Relaxed structures: Sn3Ge4S3Te4

The amount of As in Sn3Ge4S3Te4 was varied, by putting it in place of one Te atom (site 1 of 4) in cells of 42 and 14 atoms. In each cell the atoms and the lattice relaxed.

Sn3Ge4S3Te4 (Cm), relaxed in r2SCAN+rVV10 (our DFT code):
{"group": "Cm", "cell": {"a": 7.654, "b": 4.14, "c": 23.639, "beta": 98.39}, "sites": [["Ge", "2a", 0.0606, 0.5, 0.7249], ["Ge", "2a", 0.2044, 0.5, 0.1562], ["Ge", "2a", 0.2566, 0, 0.8434], ["Ge", "2a", 0.4009, 0, 0.2747], ["S", "2a", 0.047, 0.5, 0.4967], ["S", "2a", 0.121, 0, 0.2116], ["S", "2a", 0.4769, 0.5, 0.7804], ["Sn", "2a", 0.0001, 0, 0.0002], ["Sn", "2a", 0.1454, 0, 0.4318], ["Sn", "2a", 0.3557, 0.5, 0.5684], ["Te", "2a", 0.1684, 0.5, 0.9151], ["Te", "2a", 0.2476, 0, 0.6488], ["Te", "2a", 0.3141, 0.5, 0.3466], ["Te", "2a", 0.3903, 0, 0.0803]]}

Sn3Ge4S3Te4 (Cm), relaxed in HSE06 (our DFT code):
{"group": "Cm", "cell": {"a": 7.753, "b": 4.143, "c": 23.768, "beta": 98.89}, "sites": [["Ge", "2a", 0.0594, 0.5, 0.7252], ["Ge", "2a", 0.2035, 0.5, 0.1562], ["Ge", "2a", 0.2561, 0, 0.844], ["Ge", "2a", 0.4003, 0, 0.275], ["S", "2a", 0.0487, 0.5, 0.4962], ["S", "2a", 0.123, 0, 0.211], ["S", "2a", 0.4789, 0.5, 0.7802], ["Sn", "2a", 0.1429, 0, 0.432], ["Sn", "2a", 0.3528, 0.5, 0.5689], ["Sn", "2a", 0.4982, 0.5, 0.0006], ["Te", "2a", 0.1696, 0.5, 0.915], ["Te", "2a", 0.2489, 0, 0.6487], ["Te", "2a", 0.3148, 0.5, 0.3461], ["Te", "2a", 0.3919, 0, 0.0798]]}

Sn3Ge4S3Te4 (Cm), relaxed in rev-vdW-DF2 (CP2K):
{"group": "Cm", "cell": {"a": 7.699, "b": 4.22, "c": 24.144, "beta": 97.75}, "sites": [["Ge", "2a", 0.063, 0.5, 0.7252], ["Ge", "2a", 0.2061, 0.5, 0.1565], ["Ge", "2a", 0.2619, 0, 0.8425], ["Ge", "2a", 0.4055, 0, 0.2738], ["S", "2a", 0.0416, 0.5, 0.4972], ["S", "2a", 0.1174, 0, 0.2123], ["S", "2a", 0.474, 0.5, 0.7811], ["Sn", "2a", 0.1446, 0, 0.4315], ["Sn", "2a", 0.3563, 0.5, 0.5681], ["Sn", "2a", 0.4999, 0.5, 0.9999], ["Te", "2a", 0.1688, 0.5, 0.9145], ["Te", "2a", 0.247, 0, 0.6494], ["Te", "2a", 0.3136, 0.5, 0.346], ["Te", "2a", 0.3893, 0, 0.0809]]}

As substituting for Te (site 1 of 4) in Sn3Ge4S3Te4 (Cm), 8.33% As, relaxed in r2SCAN (our DFT code):
42
Lattice="-3.897 -6.2271 0.0054 3.897 -6.2271 -0.0054 -3.7423 0 23.4402" pbc="T T T"
Sn -0.045 -8.232 0.149
Sn -0.045 -4.222 0.149
Te -1.051 -10.426 1.849
Te -1.051 -2.028 1.849
As -1.147 -6.227 1.882
Ge -2.566 -7.956 3.346
Ge -2.566 -4.498 3.346
Ge 0.79 -6.227 3.643
S -3.375 -6.227 4.815
S -0.09 -8.038 5.05
S -0.09 -4.417 5.05
Ge -1.457 -6.227 6.351
Ge -2.016 -10.46 6.452
Ge -2.016 -1.994 6.452
Te -2.81 -8.368 8.095
Te -2.81 -4.086 8.095
Te 1.116 -6.227 8.247
Sn -0.572 -8.374 10.06
Sn -4.333 -6.227 10.15
Sn -0.572 -4.081 10.06
S -1.452 -10.44 11.644
S -1.452 -2.014 11.644
S -1.582 -6.227 11.68
Sn -3.256 -8.289 13.32
Sn 0.547 -6.227 13.314
Sn -3.256 -4.165 13.32
Te -0.477 -8.31 15.233
Te -4.36 -6.227 15.186
Te -0.477 -4.144 15.233
Ge -2.256 -10.363 17.029
Ge -2.233 -6.227 16.977
Ge -2.256 -2.092 17.029
S -3.056 -8.31 18.305
S 0.796 -6.227 18.339
S -3.056 -4.144 18.305
Ge -1.176 -8.295 19.823
Ge -1.176 -4.159 19.823
Ge -5.122 -6.227 19.869
Te -2.115 -6.227 21.448
Te -6.008 -8.327 21.528
Te -6.008 -4.127 21.528
Sn -7.616 -6.227 23.393

As substituting for Te (site 1 of 4) in Sn3Ge4S3Te4 (Cm), 8.33% As, relaxed in PBEsol (our DFT code):
42
Lattice="-3.6436 -6.1299 -0.0514 3.6436 -6.1299 0.0514 -3.1572 0 23.3618" pbc="T T T"
Sn -3.558 -6.13 -0.002
Sn -0.031 -8.095 0.124
Sn -0.031 -4.165 0.124
Te -1.088 -10.232 1.908
As -1.135 -6.13 1.881
Te -1.088 -2.027 1.908
Ge -2.399 -7.913 3.445
Ge -2.399 -4.347 3.445
Ge 0.862 -6.13 3.548
S -3.364 -6.13 4.878
S 0.011 -8.036 4.973
S 0.011 -4.224 4.973
Ge -1.567 -10.22 6.294
Ge -1.311 -6.13 6.333
Ge -1.567 -2.039 6.294
Te -2.514 -8.201 8.012
Te -2.514 -4.059 8.012
Te 1.187 -6.13 8.1
Sn -0.278 -8.198 10.033
Sn -3.862 -6.13 10.026
Sn -0.278 -4.062 10.033
S -1.319 -10.244 11.613
S -1.345 -6.13 11.637
S -1.319 -2.016 11.613
Sn -2.79 -8.166 13.25
Sn -2.79 -4.094 13.25
Sn 0.837 -6.13 13.305
Te -0.28 -8.179 15.242
Te -3.925 -6.13 15.173
Te -0.28 -4.08 15.242
Ge -1.772 -10.201 16.996
Ge -1.774 -6.13 16.981
Ge -1.772 -2.058 16.996
S -2.718 -8.172 18.28
S 0.911 -6.13 18.345
S -2.718 -4.088 18.28
Ge -4.367 -6.13 19.736
Ge -0.691 -8.16 19.767
Ge -0.691 -4.1 19.767
Te -1.729 -10.192 21.426
Te -1.702 -6.13 21.421
Te -1.729 -2.068 21.426

As substituting for Te (site 1 of 4) in Sn3Ge4S3Te4 (Cm), 8.33% As, relaxed in r2SCAN+rVV10 (our DFT code):
42
Lattice="-3.7986 -6.1902 -0.019 3.7986 -6.1902 0.019 -3.5009 0 23.3353" pbc="T T T"
Sn -0.041 -8.184 0.14
Sn -0.041 -4.196 0.14
Te -1.068 -10.353 1.867
As -1.138 -6.19 1.871
Te -1.068 -2.028 1.867
Ge -2.51 -7.936 3.369
Ge -2.51 -4.444 3.369
Ge 0.825 -6.19 3.588
S -3.352 -6.19 4.825
S -0.033 -8.028 4.999
S -0.033 -4.352 4.999
Ge -1.402 -6.19 6.333
Ge -1.853 -10.366 6.366
Ge -1.853 -2.014 6.366
Te -2.681 -8.299 8.038
Te -2.681 -4.082 8.038
Te 1.16 -6.19 8.171
Sn -0.45 -8.304 10.017
Sn -0.45 -4.076 10.017
Sn -4.141 -6.19 10.072
S -1.389 -10.366 11.599
S -1.458 -6.19 11.617
S -1.389 -2.015 11.599
Sn -3.07 -8.245 13.25
Sn -3.07 -4.136 13.25
Sn 0.682 -6.19 13.261
Te -4.186 -6.19 15.128
Te -0.386 -8.259 15.179
Te -0.386 -4.122 15.179
Ge -2.063 -6.19 16.923
Ge -2.068 -10.3 16.955
Ge -2.068 -2.08 16.955
S -2.911 -8.25 18.241
S -2.911 -4.13 18.241
S 0.872 -6.19 18.282
Ge -0.998 -8.242 19.746
Ge -0.998 -4.139 19.746
Ge -4.828 -6.19 19.755
Te -1.948 -10.292 21.426
Te -1.942 -6.19 21.388
Te -1.948 -2.088 21.426
Sn -7.256 -6.19 23.31

As substituting for Te (site 1 of 4) in Sn3Ge4S3Te4 (Cm), 8.33% As, relaxed in HSE06 (our DFT code):
42
Lattice="-3.8711 -6.2152 0.0092 3.8711 -6.2152 -0.0092 -3.7405 0 23.3541" pbc="T T T"
Sn -0.038 -8.229 0.136
Sn -0.038 -4.202 0.136
Te -1.055 -10.408 1.838
As -1.138 -6.215 1.849
Te -1.055 -2.022 1.838
Ge -2.535 -7.942 3.339
Ge -2.535 -4.489 3.339
Ge 0.791 -6.215 3.623
S -3.37 -6.215 4.788
S -0.097 -8.034 5.016
S -0.097 -4.396 5.016
Ge -1.444 -6.215 6.326
Ge -1.984 -10.426 6.427
Ge -1.984 -2.004 6.427
Te -2.807 -8.348 8.062
Te -2.807 -4.082 8.062
Te 1.108 -6.215 8.196
Sn -0.57 -8.357 10.034
Sn -0.57 -4.073 10.034
Sn -4.315 -6.215 10.123
S -1.478 -10.418 11.6
S -1.478 -2.013 11.6
S -1.601 -6.215 11.652
Sn -3.246 -8.271 13.278
Sn 0.532 -6.215 13.278
Sn -3.246 -4.159 13.278
Te -4.362 -6.215 15.142
Te -0.511 -8.296 15.188
Te -0.511 -4.134 15.188
Ge -2.222 -6.215 16.921
Ge -2.253 -10.342 16.975
Ge -2.253 -2.089 16.975
S -3.067 -8.297 18.245
S -3.067 -4.133 18.245
S 0.748 -6.215 18.278
Ge -1.166 -8.276 19.747
Ge -1.166 -4.155 19.747
Ge -5.092 -6.215 19.789
Te -5.998 -8.31 21.439
Te -2.124 -6.215 21.368
Te -5.998 -4.12 21.439
Sn -7.572 -6.215 23.323

As substituting for Te (site 1 of 4) in Sn3Ge4S3Te4 (Cm), 8.33% As, relaxed in rev-vdW-DF2 (CP2K):
42
Lattice="-3.8271 -6.2837 -0.0339 3.8271 -6.2837 0.0339 -3.4381 0 23.8579" pbc="T T T"
Sn -3.788 -6.284 -0.006
Sn -0.091 -8.28 0.164
Sn -0.091 -4.288 0.164
Te -1.12 -10.502 1.93
As -1.208 -6.284 1.947
Te -1.12 -2.065 1.93
Ge -2.596 -8.113 3.516
Ge -2.596 -4.455 3.516
Ge 0.835 -6.284 3.632
S -3.49 -6.284 4.984
S 0.034 -8.238 5.079
S 0.034 -4.33 5.079
Ge -1.751 -10.489 6.429
Ge -1.751 -2.078 6.429
Ge -1.445 -6.284 6.491
Te -2.636 -8.406 8.194
Te -2.636 -4.162 8.194
Te 1.241 -6.284 8.284
Sn -0.379 -8.405 10.238
Sn -0.379 -4.162 10.238
Sn -4.141 -6.284 10.259
S -1.384 -10.5 11.856
S -1.41 -6.284 11.863
S -1.384 -2.067 11.856
Sn -3.028 -8.373 13.537
Sn -3.028 -4.194 13.537
Sn 0.778 -6.284 13.565
Te -0.321 -8.383 15.528
Te -4.153 -6.284 15.476
Te -0.321 -4.185 15.528
Ge -1.991 -10.46 17.347
Ge -1.994 -6.284 17.328
Ge -1.991 -2.108 17.347
S -2.888 -8.374 18.662
S 0.933 -6.284 18.713
S -2.888 -4.194 18.662
Ge -0.885 -8.365 20.191
Ge -4.741 -6.284 20.188
Ge -0.885 -4.202 20.191
Te -1.894 -10.444 21.895
Te -1.872 -6.284 21.873
Te -1.894 -2.123 21.895

As substituting for Te (site 1 of 4) in Sn3Ge4S3Te4 (Cm), 25% As, relaxed in r2SCAN (our DFT code):
14
Lattice="0 -4.0549 0 3.9226 2.0274 -0.0419 -0.0744 2.0274 23.0513" pbc="T T T"
Sn 3.772 -2.027 0.299
As 2.719 0 1.737
Ge 0.84 -2.027 3.301
S 0.089 0 4.691
Ge 2.022 0 6.116
Te 1.122 -2.027 7.836
Sn 3.374 2.027 9.816
S 2.394 0 11.357
Sn 0.556 -2.027 13.114
Te 3.357 2.027 14.952
Ge 1.55 0 16.807
S 0.694 -2.027 18.094
Ge 2.539 2.027 19.666
Te 1.551 0 21.275

As substituting for Te (site 1 of 4) in Sn3Ge4S3Te4 (Cm), 25% As, relaxed in PBEsol (our DFT code) (doubtful: it relaxed to a cell whose proportions differ from the given one's by over 8%):
14
Lattice="0 -4.0288 0 3.5299 2.0144 0.0696 0.5921 2.0144 23.4227" pbc="T T T"
Sn 3.502 2.014 0.406
As 2.372 0 1.962
Ge 1.012 -2.014 3.347
S 3.612 2.014 4.931
Ge 2.212 0 6.222
Te 1.155 -2.014 7.984
Sn 3.388 2.014 10.035
S 2.278 0 11.65
Sn 0.965 -2.014 13.32
Te 3.33 2.014 15.333
Ge 1.988 0 17.129
S 0.925 -2.014 18.394
Ge 3.049 2.014 19.994
Te 1.93 0 21.598

As substituting for Te (site 1 of 4) in Sn3Ge4S3Te4 (Cm), 25% As, relaxed in r2SCAN+rVV10 (our DFT code):
14
Lattice="0 -4.0331 0 3.7974 2.0165 -0.0063 0.1369 2.0165 23.0653" pbc="T T T"
Sn 3.677 -2.017 0.326
As 2.622 0 1.788
Ge 0.886 -2.017 3.304
S 0.106 0 4.718
Ge 2.063 0 6.125
Te 1.143 -2.017 7.854
Sn 3.379 2.017 9.846
S 2.371 0 11.403
Sn 0.69 -2.017 13.117
Te 3.356 2.017 15
Ge 1.667 0 16.829
S 0.783 -2.017 18.116
Ge 2.67 2.017 19.679
Te 1.672 0 21.292

As substituting for Te (site 1 of 4) in Sn3Ge4S3Te4 (Cm), 25% As, relaxed in HSE06 (our DFT code):
14
Lattice="0 -4.0341 0 3.8348 2.017 -0.0158 0.0817 2.017 23.1541" pbc="T T T"
Sn 3.696 -2.017 0.318
As 2.66 0 1.786
Ge 0.895 -2.017 3.306
S 0.11 0 4.731
Ge 2.059 0 6.149
Te 1.131 -2.017 7.876
Sn 3.364 2.017 9.873
S 2.374 0 11.435
Sn 0.647 -2.017 13.168
Te 3.369 2.017 15.05
Ge 1.643 0 16.893
S 0.764 -2.017 18.18
Ge 2.637 2.017 19.766
Te 1.635 0 21.377

As substituting for Te (site 1 of 4) in Sn3Ge4S3Te4 (Cm), 25% As, relaxed in rev-vdW-DF2 (CP2K) (doubtful: it relaxed to a cell whose proportions differ from the given one's by over 8%):
14
Lattice="0 -4.126 0 3.7254 2.063 0.0383 0.4093 2.063 23.9019" pbc="T T T"
Sn 3.619 -2.063 0.404
As 2.518 0 1.936
Ge 0.931 -2.063 3.44
S 0.125 0 4.935
Ge 2.175 0 6.368
Te 1.208 -2.063 8.143
Sn 3.451 2.063 10.241
S 2.398 0 11.846
Sn 0.863 -2.063 13.593
Te 3.45 2.063 15.579
Ge 1.874 0 17.459
S 0.92 -2.063 18.754
Ge 2.94 2.063 20.39
Te 1.882 0 22.035
